Relaxed structures: LiNiSO4F

One point defect at a time was put into LiNiSO4F: O vacancy (site 1 of 4); S-on-Ni antisite (site 1 of 2); Ni vacancy (site 2 of 2). The perfect cell has 32 atoms. Its lattice was held, and the atoms relaxed.

LiNiSO4F (P-1), spin-polarized, relaxed in r2SCAN:
{"group": "P-1", "cell": {"a": 5.113, "b": 5.36, "c": 7.132, "alpha": 106.9, "beta": 107.78, "gamma": 98.73}, "sites": [["F", "2i", 0.1223, 0.9185, 0.2583], ["Li", "2i", 0.2789, 0.6459, 0.2951], ["Ni", "1a", 0, 0, 0], ["Ni", "1b", 0, 0, 0.5], ["O", "2i", 0.0922, 0.6513, 0.838], ["O", "2i", 0.2845, 0.7879, 0.6004], ["O", "2i", 0.3164, 0.3609, 0.6423], ["O", "2i", 0.3967, 0.2347, 0.0745], ["S", "2i", 0.324, 0.6459, 0.7533]]}

LiNiSO4F (P-1), spin-polarized, relaxed in PBEsol:
{"group": "P-1", "cell": {"a": 5.109, "b": 5.339, "c": 7.152, "alpha": 107.13, "beta": 107.78, "gamma": 98.66}, "sites": [["F", "2i", 0.1199, 0.9197, 0.2579], ["Li", "2i", 0.2789, 0.6468, 0.2943], ["Ni", "1a", 0, 0, 0], ["Ni", "1b", 0, 0, 0.5], ["O", "2i", 0.0911, 0.6535, 0.8391], ["O", "2i", 0.2831, 0.7891, 0.5987], ["O", "2i", 0.3151, 0.3583, 0.6423], ["O", "2i", 0.3947, 0.2329, 0.0748], ["S", "2i", 0.3232, 0.6473, 0.7528]]}

A neutral O vacancy (site 1 of 4) in LiNiSO4F (P-1), 32-atom cell, spin-polarized, relaxed in r2SCAN:
31
Lattice="-4.3123 -5.2877 0.0244 2.9404 -2.4173 6.3444 -2.9742 2.8943 6.3364" pbc="T T T"
F 0.169 -1.092 1.577
O -2.079 -2.777 2.328
Ni -1.007 -1.131 3.187
O 0.387 -2.489 3.84
O -4.379 -4.76 3.923
O -4.712 -2.356 3.88
Li -3.671 -0.644 4.006
Li -2.479 -4.994 4.551
S -4.859 -3.599 4.814
S 0.359 -3.637 4.782
F -2.174 -1.233 4.77
O -1.002 -3.797 5.348
O -3.735 -3.507 5.823
O 1.346 -3.473 5.853
Ni -1.403 -7.628 6.414
Ni -2.156 -2.391 6.361
O -5.611 -1.317 6.846
O -0.513 -1.278 6.855
O -3.277 -0.976 7.417
O -2.486 -6.247 7.455
F -2.057 -3.471 8.009
S 0.448 -1.159 7.956
S -4.652 -1.126 7.951
Li -1.118 -5.033 8.274
Li -1.9 0.258 8.263
O 0.421 -2.364 8.817
O 0.043 0.032 8.75
O -4.707 -2.264 8.901
Ni -3.305 -3.601 9.542
O -2.27 -1.973 10.358
F -4.477 -3.686 11.126

A neutral O vacancy (site 1 of 4) in LiNiSO4F (P-1), 32-atom cell, spin-polarized, relaxed in PBEsol:
31
Lattice="-4.3126 -5.2719 0.0427 2.9337 -2.4264 6.3595 -2.9712 2.861 6.3363" pbc="T T T"
F 0.145 -1.093 1.58
O -2.082 -2.782 2.346
Ni -1.019 -1.139 3.193
O -4.39 -4.767 3.929
O 0.381 -2.461 3.852
O -4.702 -2.345 3.882
Li -3.665 -0.648 4.042
Li -2.485 -5.002 4.571
S -4.86 -3.593 4.823
S 0.349 -3.619 4.795
F -2.158 -1.236 4.795
O -1.018 -3.787 5.368
O -3.715 -3.515 5.826
O 1.349 -3.467 5.869
Ni -2.159 -2.402 6.378
Ni -1.415 -7.619 6.452
O -5.613 -1.365 6.855
O -0.534 -1.293 6.882
O -3.269 -1.013 7.426
O -2.486 -6.256 7.485
F -2.079 -3.486 8.02
S -4.649 -1.173 7.968
S 0.445 -1.189 7.98
Li -1.122 -5.035 8.294
Li -1.898 0.238 8.274
O 0.413 -2.409 8.837
O 0.049 0.008 8.786
O -4.706 -2.317 8.925
Ni -3.298 -3.619 9.572
O -2.279 -1.996 10.364
F -4.458 -3.716 11.16

A neutral S-on-Ni antisite (site 1 of 2) in LiNiSO4F (P-1), 32-atom cell, spin-polarized, relaxed in r2SCAN:
{"group": "P-1", "cell": {"a": 6.823, "b": 7.399, "c": 7.574, "alpha": 115.88, "beta": 92.58, "gamma": 90.29}, "sites": [["F", "2i", 0.1118, 0.7825, 0.0247], ["F", "2i", 0.3949, 0.7323, 0.4746], ["Li", "2i", 0.1833, 0.5252, 0.8445], ["Li", "2i", 0.3289, 0.9746, 0.6671], ["Ni", "1h", 0.5, 0.5, 0.5], ["Ni", "2i", 0.2467, 0.7489, 0.2552], ["O", "2i", 0.0364, 0.2921, 0.6822], ["O", "2i", 0.0668, 0.8493, 0.6569], ["O", "2i", 0.213, 0.3836, 0.4637], ["O", "2i", 0.241, 0.0486, 0.4443], ["O", "2i", 0.2541, 0.4453, 0.0676], ["O", "2i", 0.3336, 0.1237, 0.0718], ["O", "2i", 0.4335, 0.6024, 0.795], ["O", "2i", 0.4861, 0.2232, 0.8497], ["S", "1a", 0, 0, 0], ["S", "2i", 0.1072, 0.2178, 0.4776], ["S", "2i", 0.4086, 0.2961, 0.05]]}

A neutral S-on-Ni antisite (site 1 of 2) in LiNiSO4F (P-1), 32-atom cell, spin-polarized, relaxed in PBEsol:
{"group": "P-1", "cell": {"a": 6.811, "b": 7.412, "c": 7.561, "alpha": 116.08, "beta": 92.22, "gamma": 90.47}, "sites": [["F", "2i", 0.112, 0.7853, 0.0264], ["F", "2i", 0.3909, 0.7286, 0.4743], ["Li", "2i", 0.1821, 0.5256, 0.8463], ["Li", "2i", 0.3308, 0.9741, 0.6679], ["Ni", "1h", 0.5, 0.5, 0.5], ["Ni", "2i", 0.2459, 0.7491, 0.2555], ["O", "2i", 0.0364, 0.29, 0.6832], ["O", "2i", 0.0628, 0.8556, 0.6596], ["O", "2i", 0.2158, 0.3828, 0.4643], ["O", "2i", 0.2476, 0.0468, 0.4449], ["O", "2i", 0.2517, 0.4471, 0.0696], ["O", "2i", 0.3314, 0.1228, 0.0693], ["O", "2i", 0.4335, 0.6015, 0.7929], ["O", "2i", 0.4872, 0.2254, 0.8486], ["S", "1a", 0, 0, 0], ["S", "2i", 0.1106, 0.2148, 0.4775], ["S", "2i", 0.4078, 0.2977, 0.0505]]}

A neutral Ni vacancy (site 2 of 2) in LiNiSO4F (P-1), 32-atom cell, spin-polarized, relaxed in r2SCAN:
{"group": "P-1", "cell": {"a": 6.823, "b": 7.399, "c": 7.574, "alpha": 115.88, "beta": 92.58, "gamma": 90.29}, "sites": [["F", "2i", 0.1511, 0.4736, 0.2168], ["F", "2i", 0.3439, 0.0299, 0.276], ["Li", "2i", 0.0732, 0.7145, 0.4125], ["Li", "2i", 0.441, 0.7985, 0.1181], ["Ni", "1c", 0, 0.5, 0], ["Ni", "2i", 0.2536, 0.2456, 0.2481], ["O", "2i", 0.0026, 0.2081, 0.8118], ["O", "2i", 0.0143, 0.8761, 0.8101], ["O", "2i", 0.202, 0.4005, 0.5503], ["O", "2i", 0.2104, 0.9519, 0.5964], ["O", "2i", 0.2553, 0.5717, 0.9044], ["O", "2i", 0.2902, 0.112, 0.9474], ["O", "2i", 0.475, 0.638, 0.7023], ["O", "2i", 0.4798, 0.315, 0.71], ["S", "2i", 0.1307, 0.0359, 0.7888], ["S", "2i", 0.3564, 0.4747, 0.715]]}

A neutral Ni vacancy (site 2 of 2) in LiNiSO4F (P-1), 32-atom cell, spin-polarized, relaxed in PBEsol (doubtful):
{"group": "P-1", "cell": {"a": 6.811, "b": 7.412, "c": 7.561, "alpha": 116.08, "beta": 92.22, "gamma": 90.47}, "sites": [["F", "2i", 0.1474, 0.4674, 0.2169], ["F", "2i", 0.3443, 0.0453, 0.2765], ["Li", "2i", 0.066, 0.7115, 0.4163], ["Li", "2i", 0.4389, 0.8041, 0.1235], ["Ni", "1c", 0, 0.5, 0], ["Ni", "2i", 0.251, 0.2505, 0.2449], ["O", "2i", 0.0112, 0.8668, 0.8036], ["O", "2i", 0.0115, 0.7918, 0.1858], ["O", "2i", 0.1989, 0.9576, 0.5901], ["O", "2i", 0.2086, 0.4087, 0.5535], ["O", "2i", 0.2625, 0.5621, 0.9094], ["O", "2i", 0.2833, 0.1087, 0.9415], ["O", "2i", 0.4771, 0.6521, 0.7153], ["O", "2i", 0.4938, 0.3152, 0.7027], ["S", "2i", 0.1197, 0.0362, 0.7851], ["S", "2i", 0.3658, 0.476, 0.7177]]}
